Tetragonal Ca2TiGeO6 from first principles

Ca2TiGeO6 was derived from Ca2TiSiO6 (Fm-3m) by rearranging the Si and Ti atoms into a pattern of space group P4/mmm, then replacing Si by Ge.

How was it computed?
The geometry is from PBEsol (VASP, 520 eV cutoff) under symmetry constraints. Single-point runs followed with r2SCAN (GPAW). Values from the machine-learned potential CHGNet 0.3.0 follow a separate relaxation.

Computing times, on virtual CPUs of a shared server
Method | k-points | One run
PBEsol (VASP) | 9×9×5 | not given
r2SCAN (GPAW) | 9×9×5 | 16 min on 8 CPUs
CHGNet 0.3.0 | n/a | under 1 s on 1 CPU
One run is the wall time to compute the 10-atom cell from scratch, at fixed geometry with those k-points, plus any analysis of its bands, orbitals and charges, which differs between methods.

A machine-learned potential finds that this structure, once disturbed, distorts and gains at least 13 meV per atom.

What does the calculation predict?
Property | Method and value
Band gap (eV) | PBEsol gives 1.89, r2SCAN gives 2.39
Formation energy (eV/atom) | PBEsol gives −2.785
Volume per atom (Å³) | PBEsol gives 10.93, CHGNet 0.3.0 gives 11.34
Bulk modulus (GPa) | CHGNet 0.3.0 gives 186

In PBEsol the gap is indirect; the valence edge is mainly O p; the conduction edge is mainly Ti d.

What is known of its stability?
At 0 K, CHGNet 0.3.0 finds it unstable, with imaginary vibration at the zone centre (down to 30i cm⁻¹).

Where are the atoms?
The crystal is tetragonal (P4/mmm). Its primitive cell in extended XYZ format, in Å:
10
Lattice="2.6938 0 2.6938 -2.6938 0 2.6938 0 -7.5286 0" pbc="T T T"
O -1.292 -3.764 1.292
O -1.292 0 1.292
O -2.639 -5.694 2.639
O -2.639 -1.835 2.639
O -1.292 -3.764 3.986
O -1.292 0 3.986
Ge -2.639 0 2.639
Ti -2.639 -3.764 2.639
Ca 0.055 -1.839 2.639
Ca 0.055 -5.69 2.639

Ti has 6 O at 1.90 to 1.93 Å; Ge has 6 O at 1.83 to 1.90 Å.